Relaxed structures: MgSiN2

In MgSiN2, one N atom in 16 (site 1 of 2) was replaced by C, O or S. All runs used one cell of 32 atoms, in which the atoms and the lattice relaxed.

C substituting for N (site 1 of 2) in MgSiN2 (Pna21), 1 in 16, spin-polarized, relaxed in PBEsol (VASP):
32
Lattice="-5.3421 0.0005 -4.9943 5.3331 0.0227 -4.9849 -0.0181 -6.4719 -4.9747" pbc="T T T"
N 0.303 -5.833 -13.222
Mg -0.477 -4.044 -12.521
N -3.28 -5.449 -10.439
N 2.043 -5.422 -10.416
N -0.616 -4.228 -10.408
Si 0.347 -5.633 -9.959
Si -2.317 -4.04 -9.977
Si 3.028 -4.026 -9.96
Mg 0.42 -2.42 -10.031
N 0.21 -5.837 -8.227
N -2.441 -3.872 -8.243
N 2.937 -3.835 -8.229
N 0.622 -2.229 -7.926
C -2.089 -0.994 -7.884
Mg 2.154 -5.618 -7.561
Mg -3.118 -5.677 -7.539
Mg -0.491 -3.992 -7.539
Si -3.102 -2.459 -7.469
Si 2.31 -2.406 -7.479
Si -0.312 -0.8 -7.489
N -2.97 -2.628 -5.727
N 2.406 -2.596 -5.734
N -0.24 -0.608 -5.741
N -0.606 -4.241 -5.427
Mg -2.22 -0.787 -5.077
Mg 3.098 -0.734 -5.102
Si 0.368 -5.654 -4.977
Mg 0.451 -2.445 -5.033
N 0.538 -2.263 -2.917
N -2.079 -1.004 -2.936
Si -0.378 -0.815 -2.495
N -0.263 -0.612 -0.755

O substituting for N (site 1 of 2) in MgSiN2 (Pna21), 1 in 16, relaxed in PBEsol (VASP):
32
Lattice="-5.2922 0.0002 -5.022 5.2973 -0.0048 -5.0274 0.0056 -6.5035 -5.0277" pbc="T T T"
N 0.267 -5.891 -13.332
Mg -0.462 -4.073 -12.608
N -3.22 -5.489 -10.487
N 2.066 -5.481 -10.525
N -0.572 -4.273 -10.489
Si -2.268 -4.068 -10.054
Si 3.027 -4.074 -10.063
Mg 0.447 -2.454 -10.113
Si 0.38 -5.691 -10.047
N 0.253 -5.883 -8.308
N 2.9 -3.872 -8.328
N -2.379 -3.847 -8.315
N 0.585 -2.242 -7.992
O -2.024 -1.065 -8.001
Mg -3.071 -5.685 -7.611
Mg 2.197 -5.691 -7.588
Mg -0.44 -4.05 -7.591
Si -3.056 -2.477 -7.524
Si 2.289 -2.446 -7.547
Si -0.302 -0.815 -7.518
N -2.888 -2.618 -5.802
N 2.396 -2.647 -5.812
N -0.256 -0.63 -5.79
N -0.572 -4.264 -5.473
Mg 3.074 -0.795 -5.152
Mg 0.461 -2.461 -5.069
Mg -2.202 -0.79 -5.051
Si 0.375 -5.682 -5.025
N 0.563 -2.242 -2.947
N -2.066 -1.009 -2.944
Si -0.37 -0.807 -2.498
N -0.257 -0.612 -0.761

S substituting for N (site 1 of 2) in MgSiN2 (Pna21), 1 in 16, relaxed in PBEsol (VASP):
32
Lattice="-5.4072 -0.011 -5.0626 5.4002 0.0311 -5.0553 -0.0295 -6.5107 -5.0458" pbc="T T T"
N 0.27 -5.829 -13.432
Mg -0.538 -4.091 -12.659
N 2.038 -5.406 -10.569
N -3.362 -5.495 -10.535
N -0.659 -4.292 -10.536
Mg 0.383 -2.44 -10.162
Si 0.36 -5.667 -10.067
Si -2.364 -4.095 -10.103
Si 3.046 -4.043 -10.086
N -2.489 -3.919 -8.352
N 2.984 -3.817 -8.355
N 0.225 -5.863 -8.328
N 0.631 -2.321 -8.078
S -2.081 -0.915 -8.13
Mg -3.18 -5.728 -7.672
Mg 2.072 -5.452 -7.556
Mg -0.548 -4.026 -7.636
Si 2.33 -2.39 -7.582
Si -3.242 -2.618 -7.516
Si 0.133 -0.77 -7.442
N -3.027 -2.65 -5.8
N 2.42 -2.671 -5.84
N -0.224 -0.634 -5.735
N -0.648 -4.267 -5.515
Mg 3.077 -0.733 -5.489
Mg -2.237 -0.803 -5.151
Si 0.324 -5.689 -5.055
Mg 0.466 -2.495 -5.064
N -2.057 -1.018 -2.989
N 0.527 -2.314 -2.94
Si -0.356 -0.818 -2.547
N -0.26 -0.612 -0.804
